Relaxed structures: MoC

In MoC, one Mo atom in 18 was replaced by Mg, Co or Pt. All runs used one cell of 36 atoms, in which the atoms and the lattice relaxed.

Mg substituting for Mo in MoC (P-6m2), 1 in 18, relaxed in r2SCAN:
{"group": "R3m", "cell": {"a": 8.771, "c": 16.858}, "sites": [["C", "9b", 0.2163, 0.4326, 0.9193], ["C", "9b", 0.2166, 0.4332, 0.7468], ["C", "9b", 0.2211, 0.1105, 0.5827], ["C", "9b", 0.2218, 0.4435, 0.5836], ["C", "9b", 0.222, 0.111, 0.4166], ["C", "9b", 0.2221, 0.4442, 0.4176], ["Mg", "3a", 0, 0, 0.1663], ["Mo", "3a", 0, 0, 0.0024], ["Mo", "3a", 0, 0, 0.3297], ["Mo", "3a", 0, 0, 0.4992], ["Mo", "3a", 0, 0, 0.6671], ["Mo", "3a", 0, 0, 0.8341], ["Mo", "18c", 0.0001, 0.3346, 0.3334], ["Mo", "18c", 0.0022, 0.3344, 0.5001]]}

Mg substituting for Mo in MoC (P-6m2), 1 in 18, relaxed in PBEsol:
{"group": "R3m", "cell": {"a": 8.71, "c": 16.792}, "sites": [["C", "9b", 0.2161, 0.4322, 0.9193], ["C", "9b", 0.2164, 0.4328, 0.7469], ["C", "9b", 0.221, 0.1105, 0.5827], ["C", "9b", 0.2218, 0.1109, 0.4165], ["C", "9b", 0.222, 0.4439, 0.5837], ["C", "9b", 0.2222, 0.4444, 0.4175], ["Mg", "3a", 0, 0, 0.1664], ["Mo", "3a", 0, 0, 0.0023], ["Mo", "3a", 0, 0, 0.3299], ["Mo", "3a", 0, 0, 0.4993], ["Mo", "3a", 0, 0, 0.6671], ["Mo", "3a", 0, 0, 0.8341], ["Mo", "18c", 0.0002, 0.3345, 0.3334], ["Mo", "18c", 0.0019, 0.3342, 0.5001]]}

Mg substituting for Mo in MoC (P-6m2), 1 in 18, relaxed in r2SCAN+rVV10:
{"group": "R3m", "cell": {"a": 8.754, "c": 16.842}, "sites": [["C", "9b", 0.2164, 0.4328, 0.9193], ["C", "9b", 0.2167, 0.4334, 0.7469], ["C", "9b", 0.2211, 0.1105, 0.5827], ["C", "9b", 0.2218, 0.4436, 0.5836], ["C", "9b", 0.222, 0.111, 0.4165], ["C", "9b", 0.2221, 0.4442, 0.4176], ["Mg", "3a", 0, 0, 0.1663], ["Mo", "3a", 0, 0, 0.0025], ["Mo", "3a", 0, 0, 0.3297], ["Mo", "3a", 0, 0, 0.4992], ["Mo", "3a", 0, 0, 0.6671], ["Mo", "3a", 0, 0, 0.8342], ["Mo", "18c", 0.0001, 0.3345, 0.3334], ["Mo", "18c", 0.0021, 0.3344, 0.5001]]}

Mg substituting for Mo in MoC (P-6m2), 1 in 18, relaxed in HSE06:
{"group": "R3m", "cell": {"a": 8.703, "c": 16.764}, "sites": [["C", "9b", 0.2158, 0.4316, 0.2527], ["C", "9b", 0.2161, 0.4323, 0.08], ["C", "9b", 0.2208, 0.1104, 0.916], ["C", "9b", 0.2215, 0.4429, 0.917], ["C", "9b", 0.2216, 0.1108, 0.7498], ["C", "9b", 0.2218, 0.4436, 0.7512], ["Mg", "3a", 0, 0, 0.4995], ["Mo", "3a", 0, 0, 0.0006], ["Mo", "3a", 0, 0, 0.1676], ["Mo", "3a", 0, 0, 0.3358], ["Mo", "3a", 0, 0, 0.6627], ["Mo", "3a", 0, 0, 0.8326], ["Mo", "18c", 0.0003, 0.3346, 0.6668], ["Mo", "18c", 0.0023, 0.3347, 0.8334]]}

Co substituting for Mo in MoC (P-6m2), 1 in 18, relaxed in r2SCAN:
{"group": "R3m", "cell": {"a": 8.712, "c": 16.82}, "sites": [["C", "9b", 0.2207, 0.1103, 0.4161], ["C", "9b", 0.2213, 0.4425, 0.9156], ["C", "9b", 0.2215, 0.1107, 0.5831], ["C", "9b", 0.2215, 0.443, 0.4174], ["C", "9b", 0.2217, 0.4435, 0.7511], ["C", "9b", 0.222, 0.4441, 0.5838], ["Co", "3a", 0, 0, 0.1663], ["Mo", "3a", 0, 0, 0.0018], ["Mo", "3a", 0, 0, 0.3309], ["Mo", "3a", 0, 0, 0.4996], ["Mo", "3a", 0, 0, 0.667], ["Mo", "3a", 0, 0, 0.8337], ["Mo", "18c", 0.0006, 0.3336, 0], ["Mo", "18c", 0.0018, 0.3344, 0.8333]]}

Co substituting for Mo in MoC (P-6m2), 1 in 18, relaxed in PBEsol:
{"group": "R3m", "cell": {"a": 8.651, "c": 16.753}, "sites": [["C", "9b", 0.2206, 0.1103, 0.7495], ["C", "9b", 0.2214, 0.1107, 0.9165], ["C", "9b", 0.2215, 0.4429, 0.249], ["C", "9b", 0.2215, 0.443, 0.7506], ["C", "9b", 0.2219, 0.4438, 0.0843], ["C", "9b", 0.222, 0.4441, 0.917], ["Co", "3a", 0, 0, 0.4997], ["Mo", "3a", 0, 0, 0.0004], ["Mo", "3a", 0, 0, 0.167], ["Mo", "3a", 0, 0, 0.3349], ["Mo", "3a", 0, 0, 0.6644], ["Mo", "3a", 0, 0, 0.833], ["Mo", "18c", 0.0006, 0.3335, 0.3333], ["Mo", "18c", 0.0018, 0.3346, 0.1666]]}

Co substituting for Mo in MoC (P-6m2), 1 in 18, relaxed in r2SCAN+rVV10:
{"group": "R3m", "cell": {"a": 8.695, "c": 16.804}, "sites": [["C", "9b", 0.2207, 0.1103, 0.4161], ["C", "9b", 0.2214, 0.4428, 0.9156], ["C", "9b", 0.2215, 0.1107, 0.5831], ["C", "9b", 0.2215, 0.443, 0.4174], ["C", "9b", 0.2218, 0.4437, 0.7511], ["C", "9b", 0.222, 0.444, 0.5837], ["Co", "3a", 0, 0, 0.1663], ["Mo", "3a", 0, 0, 0.0017], ["Mo", "3a", 0, 0, 0.3309], ["Mo", "3a", 0, 0, 0.4996], ["Mo", "3a", 0, 0, 0.6671], ["Mo", "3a", 0, 0, 0.8337], ["Mo", "18c", 0.0006, 0.3336, 0], ["Mo", "18c", 0.0018, 0.3345, 0.8333]]}

Co substituting for Mo in MoC (P-6m2), 1 in 18, relaxed in HSE06:
{"group": "R3m", "cell": {"a": 8.645, "c": 16.717}, "sites": [["C", "9b", 0.2202, 0.1101, 0.416], ["C", "9b", 0.2212, 0.4425, 0.9154], ["C", "9b", 0.2213, 0.1106, 0.5831], ["C", "9b", 0.2213, 0.4427, 0.4174], ["C", "9b", 0.222, 0.4439, 0.5838], ["C", "9b", 0.2222, 0.4444, 0.7517], ["Co", "3a", 0, 0, 0.1657], ["Mo", "3a", 0, 0, 0.0014], ["Mo", "3a", 0, 0, 0.3309], ["Mo", "3a", 0, 0, 0.4997], ["Mo", "3a", 0, 0, 0.6671], ["Mo", "3a", 0, 0, 0.8336], ["Mo", "18c", 0.0007, 0.3337, 0], ["Mo", "18c", 0.0017, 0.3342, 0.8332]]}

Pt substituting for Mo in MoC (P-6m2), 1 in 18, relaxed in r2SCAN:
{"group": "R3m", "cell": {"a": 8.746, "c": 16.899}, "sites": [["C", "9b", 0.2173, 0.4346, 0.2514], ["C", "9b", 0.2178, 0.4356, 0.0819], ["C", "9b", 0.2205, 0.1103, 0.7496], ["C", "9b", 0.221, 0.1105, 0.9164], ["C", "9b", 0.2214, 0.4429, 0.7509], ["C", "9b", 0.2218, 0.4436, 0.9168], ["Mo", "3a", 0, 0, 0.0004], ["Mo", "3a", 0, 0, 0.1667], ["Mo", "3a", 0, 0, 0.3332], ["Mo", "3a", 0, 0, 0.6659], ["Mo", "3a", 0, 0, 0.8333], ["Mo", "18c", 0, 0.3337, 0.3334], ["Mo", "18c", 0.0004, 0.3324, 0.1666], ["Pt", "3a", 0, 0, 0.4995]]}

Pt substituting for Mo in MoC (P-6m2), 1 in 18, relaxed in PBEsol:
{"group": "R3m", "cell": {"a": 8.685, "c": 16.827}, "sites": [["C", "9b", 0.2176, 0.4351, 0.2513], ["C", "9b", 0.218, 0.436, 0.0819], ["C", "9b", 0.2205, 0.1103, 0.7496], ["C", "9b", 0.2209, 0.1104, 0.9165], ["C", "9b", 0.2215, 0.443, 0.7508], ["C", "9b", 0.2219, 0.4437, 0.9168], ["Mo", "3a", 0, 0, 0.0003], ["Mo", "3a", 0, 0, 0.1667], ["Mo", "3a", 0, 0, 0.3333], ["Mo", "3a", 0, 0, 0.666], ["Mo", "3a", 0, 0, 0.8332], ["Mo", "18c", 0, 0.3337, 0.3334], ["Mo", "18c", 0.0003, 0.3327, 0.1666], ["Pt", "3a", 0, 0, 0.4996]]}

Pt substituting for Mo in MoC (P-6m2), 1 in 18, relaxed in r2SCAN+rVV10:
{"group": "R3m", "cell": {"a": 8.729, "c": 16.882}, "sites": [["C", "9b", 0.2174, 0.4348, 0.918], ["C", "9b", 0.2179, 0.4358, 0.7486], ["C", "9b", 0.2205, 0.1103, 0.4163], ["C", "9b", 0.221, 0.1105, 0.5831], ["C", "9b", 0.2214, 0.4429, 0.4176], ["C", "9b", 0.2218, 0.4436, 0.5834], ["Mo", "3a", 0, 0, 0.3326], ["Mo", "3a", 0, 0, 0.4999], ["Mo", "3a", 0, 0, 0.667], ["Mo", "3a", 0, 0, 0.8334], ["Mo", "3a", 0, 0, 0.9999], ["Mo", "18c", 0, 0.3337, 0], ["Mo", "18c", 0.0004, 0.3325, 0.8333], ["Pt", "3a", 0, 0, 0.1662]]}

Pt substituting for Mo in MoC (P-6m2), 1 in 18, relaxed in HSE06:
{"group": "R3m", "cell": {"a": 8.678, "c": 16.799}, "sites": [["C", "9b", 0.2172, 0.4344, 0.918], ["C", "9b", 0.2179, 0.4357, 0.7489], ["C", "9b", 0.2203, 0.1102, 0.4162], ["C", "9b", 0.2208, 0.1104, 0.5831], ["C", "9b", 0.2213, 0.4427, 0.4177], ["C", "9b", 0.2218, 0.4435, 0.5835], ["Mo", "3a", 0, 0, 0.3324], ["Mo", "3a", 0, 0, 0.4999], ["Mo", "3a", 0, 0, 0.6672], ["Mo", "3a", 0, 0, 0.8333], ["Mo", "3a", 0, 0, 0.9995], ["Mo", "18c", 0, 0.3336, 0], ["Mo", "18c", 0.0006, 0.3325, 0.8333], ["Pt", "3a", 0, 0, 0.1658]]}
